Relaxed structures: GeSiO4

Hydrostatic pressure was applied to GeSiO4. The atoms and the lattice relaxed at each pressure.

GeSiO4 (Imm2), unstable to distortion according to a learned potential, relaxed in PBEsol (GPAW):
{"group": "Imm2", "cell": {"a": 5.463, "b": 8.856, "c": 9.422}, "sites": [["Ge", "4d", 0, 0.3051, 0.164], ["O", "2b", 0, 0.5, 0.1948], ["O", "2b", 0, 0.5, 0.8593], ["O", "4d", 0, 0.2384, 0.9888], ["O", "8e", 0.2421, 0.272, 0.744], ["Si", "4d", 0, 0.319, 0.8321]]}

GeSiO4 (Imm2), at 2.5 GPa, relaxed in PBEsol (GPAW):
{"group": "Imm2", "cell": {"a": 5.445, "b": 8.278, "c": 9.284}, "sites": [["Ge", "4d", 0, 0.2937, 0.1575], ["O", "2b", 0, 0.5, 0.1996], ["O", "2b", 0, 0.5, 0.8944], ["O", "4d", 0, 0.2086, 0.9839], ["O", "8e", 0.2411, 0.288, 0.7383], ["Si", "4d", 0, 0.315, 0.8352]]}

GeSiO4 (Imm2), at 5 GPa, relaxed in PBEsol (GPAW):
{"group": "Imm2", "cell": {"a": 5.429, "b": 7.876, "c": 9.121}, "sites": [["Ge", "4d", 0, 0.2133, 0.1544], ["O", "2a", 0, 0, 0.2101], ["O", "2a", 0, 0, 0.9124], ["O", "4d", 0, 0.3101, 0.9801], ["O", "8e", 0.2397, 0.1998, 0.7342], ["Si", "4d", 0, 0.1876, 0.8359]]}

GeSiO4 (Imm2), at 7.5 GPa, relaxed in PBEsol (GPAW):
{"group": "Imm2", "cell": {"a": 5.413, "b": 7.652, "c": 8.977}, "sites": [["Ge", "4d", 0, 0.2162, 0.1532], ["O", "2a", 0, 0, 0.2191], ["O", "2a", 0, 0, 0.9216], ["O", "4d", 0, 0.3204, 0.9778], ["O", "8e", 0.2387, 0.1929, 0.7315], ["Si", "4d", 0, 0.1893, 0.8357]]}
